Relaxed structures: Cu2GeTe3

One point defect at a time was put into Cu2GeTe3: Ge vacancy (site 1 of 4); Te-on-Ge antisite (site 1 of 4); Te-on-Ge antisite (site 3 of 4). The perfect cell has 24 atoms. Its lattice was held, and the atoms relaxed.

Cu2GeTe3 (P1), relaxed in r2SCAN (our DFT code):
24
Lattice="7.3314 0.0139 0.0134 -0.0003 8.4776 -0.0001 -0.0303 -4.2341 10.3671" pbc="T T T"
Cu 3.708 2.113 0.008
Cu 0.038 4.23 0.015
Te 0.065 -0.039 2.541
Te 3.704 2.249 2.587
Te -0.006 4.298 2.566
Te 3.616 6.25 2.667
Ge 4.885 0.003 3.538
Ge 1.18 2.195 3.619
Cu 4.977 4.261 3.569
Cu 1.183 6.357 3.553
Te 1.309 -2.113 6.106
Te 4.835 4.215 6.106
Te 4.857 0.071 6.226
Te 1.265 2.156 6.236
Ge 6.169 -2.183 6.986
Cu 2.413 0.011 6.971
Cu 6.139 2.176 6.969
Cu 2.451 4.275 7.005
Te 2.409 -0.04 9.531
Te 6.181 2.113 9.546
Te 6.126 -2.084 9.611
Te 2.371 4.306 9.551
Ge 3.665 2.146 10.312
Cu 7.276 4.251 10.363

Cu2GeTe3 (P1), relaxed in PBEsol (our DFT code):
24
Lattice="7.2729 0.0118 0.016 -0.0026 8.4101 0.0017 -0.0251 -4.1982 10.293" pbc="T T T"
Cu 0.033 4.197 0.019
Te 0.076 -0.056 2.513
Te 3.683 2.262 2.549
Te 7.254 4.302 2.556
Te 3.573 6.176 2.661
Ge 4.839 0.007 3.508
Cu 1.173 6.307 3.533
Ge 1.172 2.181 3.587
Cu 4.941 4.229 3.555
Te 1.329 -2.1 6.054
Te 4.79 4.158 6.065
Te 4.822 0.086 6.2
Te 1.262 2.135 6.216
Ge 6.125 -2.165 6.941
Cu 2.403 0.007 6.919
Cu 6.1 2.159 6.921
Cu 2.434 4.237 6.959
Te 2.377 -0.058 9.453
Te 6.156 2.096 9.469
Te 2.341 4.292 9.477
Te 6.074 -2.066 9.571
Ge 3.637 2.126 10.245
Cu 3.645 -2.103 10.3
Cu 7.215 4.219 10.297

Cu2GeTe3 (P1), relaxed in LDA (CP2K):
24
Lattice="7.2519 0.0123 0.0153 -0.0019 8.3901 0.0004 -0.0263 -4.1898 10.2665" pbc="T T T"
Cu 0.035 4.188 0.02
Te 0.08 -0.052 2.507
Te 3.67 2.254 2.545
Te 7.239 4.284 2.553
Te 3.564 6.155 2.652
Ge 4.827 0.004 3.494
Cu 4.932 4.215 3.548
Cu 1.169 6.291 3.525
Ge 1.172 2.171 3.574
Te 1.313 -2.096 6.043
Te 4.779 4.155 6.052
Te 4.806 0.082 6.18
Te 1.254 2.131 6.188
Ge 6.101 -2.154 6.92
Cu 2.389 0.008 6.898
Cu 6.079 2.154 6.904
Cu 2.425 4.226 6.938
Te 2.375 -0.051 9.428
Te 6.129 2.091 9.448
Te 6.057 -2.061 9.535
Te 2.341 4.274 9.454
Ge 3.626 2.12 10.226
Cu 3.635 -2.097 10.272
Cu 7.196 4.21 10.265

A neutral Ge vacancy (site 1 of 4) in Cu2GeTe3 (P1), 24-atom cell, relaxed in r2SCAN (our DFT code):
23
Lattice="7.3314 0.0139 0.0134 -0.0003 8.4776 -0.0001 -0.0303 -4.2341 10.3671" pbc="T T T"
Cu 7.322 0.001 0.115
Cu 3.736 2.107 0.107
Cu 0.04 4.257 0.122
Te 0.145 0.1 2.64
Te 0.036 4.246 2.64
Te 3.583 2.165 2.677
Te 3.617 6.279 2.697
Ge 4.981 0.067 3.396
Cu 4.973 4.199 3.467
Cu 1.105 6.371 3.489
Te 1.317 -2.116 6.078
Te 4.836 0.065 6.131
Te 1.221 2.159 6.105
Te 4.828 4.187 6.063
Ge 6.15 -2.172 6.975
Cu 2.361 0.076 6.961
Cu 6.17 2.162 6.952
Cu 2.41 4.201 6.986
Te 2.409 -0.066 9.537
Te 6.218 2.125 9.529
Te 2.384 4.313 9.549
Te 6.141 -2.086 9.636
Ge 3.681 2.136 10.349

A neutral Ge vacancy (site 1 of 4) in Cu2GeTe3 (P1), 24-atom cell, relaxed in PBEsol (our DFT code):
23
Lattice="7.2729 0.0118 0.016 -0.0026 8.4101 0.0017 -0.0251 -4.1982 10.293" pbc="T T T"
Cu 0.001 -0.004 0.119
Cu 3.691 2.094 0.116
Cu 0.044 4.221 0.133
Te 0.196 0.144 2.639
Te 0.059 4.173 2.646
Te 3.491 2.163 2.666
Te 3.588 6.21 2.697
Ge 4.946 0.079 3.369
Cu 4.931 4.147 3.441
Cu 1.103 6.325 3.455
Te 1.325 -2.1 6.02
Te 1.206 2.141 6.004
Te 4.777 4.126 6.013
Te 4.79 0.083 6.104
Ge 6.098 -2.159 6.938
Cu 2.341 0.079 6.898
Cu 6.123 2.14 6.91
Cu 2.385 4.163 6.926
Te 2.38 -0.08 9.451
Te 6.207 2.114 9.466
Te 2.357 4.299 9.466
Te 6.089 -2.067 9.608
Ge 3.66 2.12 10.275

A neutral Ge vacancy (site 1 of 4) in Cu2GeTe3 (P1), 24-atom cell, relaxed in LDA (CP2K):
23
Lattice="7.2519 0.0123 0.0153 -0.0019 8.3901 0.0004 -0.0263 -4.1898 10.2665" pbc="T T T"
Cu 0.002 -0.003 0.119
Cu 3.677 2.088 0.112
Cu 0.042 4.211 0.127
Te 0.192 0.151 2.638
Te 0.059 4.166 2.638
Te 3.487 2.143 2.662
Te 3.581 6.197 2.686
Ge 4.937 0.072 3.362
Cu 4.914 4.134 3.435
Cu 1.105 6.314 3.447
Te 1.311 -2.096 6.009
Te 1.202 2.133 5.976
Te 4.766 4.122 5.999
Te 4.776 0.078 6.086
Ge 6.076 -2.152 6.919
Cu 2.333 0.076 6.88
Cu 6.105 2.134 6.89
Cu 2.377 4.152 6.905
Te 2.379 -0.071 9.43
Te 6.179 2.111 9.441
Te 2.354 4.279 9.442
Te 6.068 -2.064 9.575
Ge 3.652 2.116 10.251

A neutral Te-on-Ge antisite (site 1 of 4) in Cu2GeTe3 (P1), 24-atom cell, relaxed in r2SCAN (our DFT code):
24
Lattice="7.3314 0.0139 0.0134 -0.0003 8.4776 -0.0001 -0.0303 -4.2341 10.3671" pbc="T T T"
Cu 0.052 4.156 0.051
Te 7.203 -0.413 2.334
Te 4.088 2.258 2.461
Te 0.014 4.33 2.592
Te 3.568 6.254 2.69
Ge 4.899 -0.019 3.45
Cu 5.01 4.342 3.587
Cu 1.191 6.323 3.591
Te 1.136 2.013 3.77
Te 1.317 -1.984 6.105
Te 4.826 4.288 6.104
Te 4.83 0.133 6.152
Te 1.216 2.33 6.529
Ge 6.166 -2.097 6.948
Cu 2.407 0.138 7.017
Cu 6.041 2.226 6.988
Cu 2.487 4.464 7.075
Te 6.126 1.978 9.517
Te 6.152 -2.128 9.56
Te 2.418 -0.06 9.566
Te 2.375 4.316 9.607
Cu 7.224 4.15 10.178
Cu 3.729 -2.128 10.331
Ge 3.643 2.129 10.355

A neutral Te-on-Ge antisite (site 1 of 4) in Cu2GeTe3 (P1), 24-atom cell, relaxed in PBEsol (our DFT code):
24
Lattice="7.2729 0.0118 0.016 -0.0026 8.4101 0.0017 -0.0251 -4.1982 10.293" pbc="T T T"
Cu 0.055 4.127 0.059
Te 7.118 -0.462 2.29
Te 4.001 2.281 2.46
Te 0 4.292 2.566
Te 3.519 6.189 2.677
Ge 4.834 -0.016 3.45
Cu 4.967 4.32 3.573
Cu 1.171 6.262 3.58
Te 1.127 1.93 3.701
Te 1.336 -1.957 6.064
Te 4.796 0.156 6.147
Te 4.792 4.248 6.068
Te 1.235 2.315 6.476
Ge 6.126 -2.07 6.918
Cu 6.028 2.22 6.923
Cu 2.4 0.143 6.971
Cu 2.477 4.435 7.02
Te 6.115 1.958 9.429
Te 6.104 -2.106 9.535
Te 2.393 -0.071 9.492
Te 2.357 4.303 9.528
Cu 7.176 4.122 10.09
Cu 3.697 -2.103 10.274
Ge 3.629 2.114 10.277

A neutral Te-on-Ge antisite (site 1 of 4) in Cu2GeTe3 (P1), 24-atom cell, relaxed in LDA (CP2K):
24
Lattice="7.2519 0.0123 0.0153 -0.0019 8.3901 0.0004 -0.0263 -4.1898 10.2665" pbc="T T T"
Cu 0.049 4.122 0.048
Te 7.094 -0.459 2.272
Te 3.986 2.255 2.467
Te -0.005 4.285 2.551
Te 3.506 6.173 2.669
Ge 4.827 -0.027 3.435
Cu 4.95 4.303 3.557
Cu 1.162 6.25 3.567
Te 1.096 1.911 3.706
Te 1.327 -1.953 6.05
Te 4.789 4.248 6.049
Te 4.792 0.159 6.123
Te 1.246 2.313 6.478
Ge 6.109 -2.058 6.892
Cu 6.02 2.223 6.902
Cu 2.402 0.137 6.954
Cu 2.482 4.431 7.009
Te 6.077 1.955 9.402
Te 6.083 -2.098 9.492
Te 2.389 -0.071 9.472
Te 2.356 4.286 9.512
Cu 7.154 4.113 10.048
Cu 3.69 -2.1 10.255
Ge 3.611 2.103 10.258

A neutral Te-on-Ge antisite (site 3 of 4) in Cu2GeTe3 (P1), 24-atom cell, relaxed in r2SCAN (our DFT code):
24
Lattice="7.3314 0.0139 0.0134 -0.0003 8.4776 -0.0001 -0.0303 -4.2341 10.3671" pbc="T T T"
Cu 3.649 2.144 0.122
Te 0.595 0.2 2.353
Te 7.211 4.385 2.546
Te 3.292 5.982 2.61
Te 3.737 2.118 2.686
Cu 4.877 4.205 3.532
Te 5.498 -0.76 3.619
Ge 1.306 2.419 3.567
Cu 0.796 6.469 3.654
Te 4.83 4.266 6.078
Te 1.217 -2.067 6.153
Te 1.204 2.205 6.187
Te 4.826 0.122 6.332
Cu 2.36 0.067 6.936
Cu 2.436 4.303 6.911
Cu 6.104 2.248 7.021
Ge 6.081 -2.118 7.102
Te 2.452 4.331 9.449
Te 2.394 -0.049 9.471
Te 6.175 2.161 9.583
Te 6.081 -2.072 9.708
Cu 0.036 4.281 10.221
Ge 3.618 2.124 10.349
Cu 0.009 0.02 10.359

A neutral Te-on-Ge antisite (site 3 of 4) in Cu2GeTe3 (P1), 24-atom cell, relaxed in PBEsol (our DFT code):
24
Lattice="7.2729 0.0118 0.016 -0.0026 8.4101 0.0017 -0.0251 -4.1982 10.293" pbc="T T T"
Cu 3.619 2.119 0.151
Te 0.645 0.201 2.306
Te 7.142 4.378 2.51
Te 3.213 5.922 2.628
Te 3.739 2.049 2.692
Cu 4.83 4.169 3.492
Te 5.486 -0.785 3.564
Ge 1.3 2.421 3.557
Cu 0.747 6.438 3.648
Te 4.79 4.219 6.017
Te 1.22 -2.045 6.112
Te 1.188 2.193 6.18
Te 4.78 0.145 6.266
Cu 2.347 0.072 6.889
Cu 2.424 4.275 6.854
Cu 6.046 2.232 6.974
Ge 6.022 -2.091 7.053
Te 2.386 -0.073 9.405
Te 2.436 4.32 9.371
Te 6.143 2.14 9.509
Te 6.028 -2.055 9.665
Cu 0.039 4.248 10.136
Cu 0.021 0.018 10.275
Ge 3.588 2.109 10.297

A neutral Te-on-Ge antisite (site 3 of 4) in Cu2GeTe3 (P1), 24-atom cell, relaxed in LDA (CP2K):
24
Lattice="7.2519 0.0123 0.0153 -0.0019 8.3901 0.0004 -0.0263 -4.1898 10.2665" pbc="T T T"
Ge 3.603 6.283 0.01
Cu 3.611 2.104 0.142
Te 0.67 0.208 2.284
Te 7.125 4.356 2.515
Te 3.206 5.914 2.624
Te 3.732 2.062 2.684
Te 5.477 -0.748 3.529
Ge 1.3 2.404 3.545
Cu 4.819 4.169 3.501
Cu 0.743 6.428 3.626
Te 4.778 4.213 6.016
Te 1.206 -2.041 6.093
Te 1.181 2.181 6.153
Te 4.759 0.136 6.259
Cu 2.408 4.262 6.83
Cu 2.33 0.066 6.88
Ge 6.002 -2.082 7.03
Cu 6.027 2.219 6.958
Te 2.436 4.29 9.344
Te 2.376 -0.074 9.392
Te 6.117 2.131 9.491
Te 6.01 -2.052 9.625
Cu 0.037 4.236 10.098
Cu 0.012 0.015 10.258
